Crystal record: Pb3Hg3SeTe5 (Pmm2)

Pb3Hg3SeTe5 was derived from Cd3Hg3SeTe5 (Pmm2; itself made from CdTe by substitution) by replacing Cd by Pb.

How was it computed?
The geometry is from r2SCAN (our DFT code, 500 eV cutoff) under symmetry constraints. Single-point runs followed with the hybrid HSE06 (VASP).

Computing times, on virtual CPUs of a shared AMD EPYC server
Method | k-points | One run
r2SCAN (our DFT code) | 6×6×1 | 52 s on 2 CPUs
OFR2 (VASP) | 6×6×1 | not given
PBE0 (VASP) | 3×3×1 | not given
HSE06 (VASP) | 3×3×1 | not given
One run is the wall time to compute the 12-atom cell from scratch, at fixed geometry with those k-points, plus any analysis of its bands, orbitals and charges, which differs between methods.

A machine-learned potential finds that this structure, once disturbed, distorts and gains at least 42 meV per atom. Spin-orbit coupling is left out of the properties listed below, though the crystal holds Hg, Pb and Te.

What does the calculation predict?
Property | r2SCAN | HSE06
Band gap (eV) | 0.54 | 0.83
Formation energy (eV/atom) | −0.222 | n/a
Volume per atom (Å³) | 40.11 | n/a
Harmonic-mean electron mass (m_e) | 0.284 | n/a

In r2SCAN the gap is indirect; the valence edge is mainly Te p. PBE0 typically makes a semiconductor's gap 0.5 eV too wide. The hybrid PBE0 in the program VASP disagrees on the band gap, giving 1.42 eV. The machine-learned potential PET-OMat-S+D3(BJ) disagrees on the formation energy, giving −0.097 eV/atom.

What is known of its stability?
At 0 K, PBEsol in our DFT code finds a vibration that is very soft or unstable.

Where are the atoms?
The crystal is orthorhombic (Pmm2). Its primitive cell in JSON:
{"lattice_angstrom": [[4.7909, 0.0, 0.0], [0.0, 4.6982, 0.0], [0.0, 0.0, 21.3858]], "species": ["Se", "Pb", "Pb", "Pb", "Te", "Te", "Te", "Te", "Te", "Hg", "Hg", "Hg"], "fractional": [[0.0, 0.5, 0.2729], [0.0, 0.0, 0.0001], [0.5, 0.5, 0.1922], [0.0, 0.0, 0.6576], [0.5, 0.0, 0.4113], [0.0, 0.5, 0.5602], [0.5, 0.0, 0.753], [0.0, 0.5, 0.9032], [0.5, 0.0, 0.0951], [0.0, 0.0, 0.3391], [0.5, 0.5, 0.4864], [0.5, 0.5, 0.829]]}